Relaxed structures: NbVN2

One point defect at a time was put into NbVN2: N vacancy (next to 2 Nb and 4 V); V-on-Nb antisite; O interstitial. The perfect cell has 32 atoms. Its lattice was held, and the atoms relaxed.

A neutral N vacancy (next to 2 Nb and 4 V) in NbVN2 (Pmm2), 32-atom cell, spin-polarized, relaxed in PBE:
{"group": "Fmm2", "cell": {"a": 11.103, "b": 11.47, "c": 9.88}, "sites": [["N", "4a", 0, 0, 0.0368], ["N", "8b", 0.25, 0.25, 0.0354], ["N", "8c", 0, 0.1242, 0.3019], ["N", "8c", 0, 0.1245, 0.7963], ["N", "8c", 0, 0.2498, 0.536], ["N", "8d", 0.248, 0, 0.536], ["N", "16e", 0.2491, 0.125, 0.7971], ["Nb", "8d", 0.1252, 0, 0.209], ["Nb", "8d", 0.1253, 0, 0.7064], ["Nb", "16e", 0.1246, 0.2499, 0.7076], ["V", "16e", 0.1247, 0.1241, 0.9582], ["V", "16e", 0.1279, 0.1295, 0.4584]]}

A neutral V-on-Nb antisite in NbVN2 (Pmm2), 32-atom cell, relaxed in PBE:
{"group": "Fmm2", "cell": {"a": 11.103, "b": 11.47, "c": 9.88}, "sites": [["N", "8d", 0.1216, 0, 0.1642], ["N", "8d", 0.1255, 0, 0.6615], ["N", "16e", 0.1224, 0.123, 0.4211], ["N", "16e", 0.1249, 0.2499, 0.1612], ["N", "16e", 0.1252, 0.1248, 0.9223], ["Nb", "4a", 0, 0, 0.8326], ["Nb", "8b", 0.25, 0.25, 0.3326], ["Nb", "8c", 0, 0.2482, 0.3329], ["Nb", "8d", 0.2471, 0, 0.3326], ["V", "4a", 0, 0, 0.333], ["V", "8c", 0, 0.1235, 0.085], ["V", "8c", 0, 0.1243, 0.582], ["V", "16e", 0.25, 0.1249, 0.5837]]}

A neutral O interstitial in NbVN2 (Pmm2), 32-atom cell, relaxed in PBE:
33
Lattice="-5.5516 0 -4.94 5.5516 0 -4.94 0 -5.7351 -4.94" pbc="T T T"
V -1.391 -5.711 -11.524
V 1.391 -5.711 -11.524
N -2.787 -4.303 -10.758
N 0 -4.299 -10.751
N 2.787 -4.303 -10.758
N 0 -1.548 -10.774
Nb -4.163 -4.337 -9.058
Nb -1.384 -4.302 -9.058
Nb 1.384 -4.302 -9.058
Nb 4.163 -4.337 -9.058
Nb -1.388 -1.449 -9.07
Nb 1.388 -1.449 -9.07
N -2.783 -5.73 -8.182
N 2.783 -5.73 -8.182
N -2.779 -2.866 -8.191
N 0 -2.852 -8.196
N 2.779 -2.866 -8.191
N 0 -0.02 -8.129
V -4.165 -2.891 -6.597
V 4.165 -2.891 -6.597
V -1.474 -2.731 -6.634
V 1.474 -2.731 -6.634
O 0 -3.589 -5.77
N -2.78 -1.427 -5.82
N 2.78 -1.427 -5.82
N 0 -1.311 -5.823
N 0 -4.977 -5.621
Nb -1.384 -1.425 -4.132
Nb 1.384 -1.425 -4.132
N 0 -2.884 -3.233
N 0 -0.016 -3.242
V -1.438 -0.113 -1.671
V 1.438 -0.113 -1.671
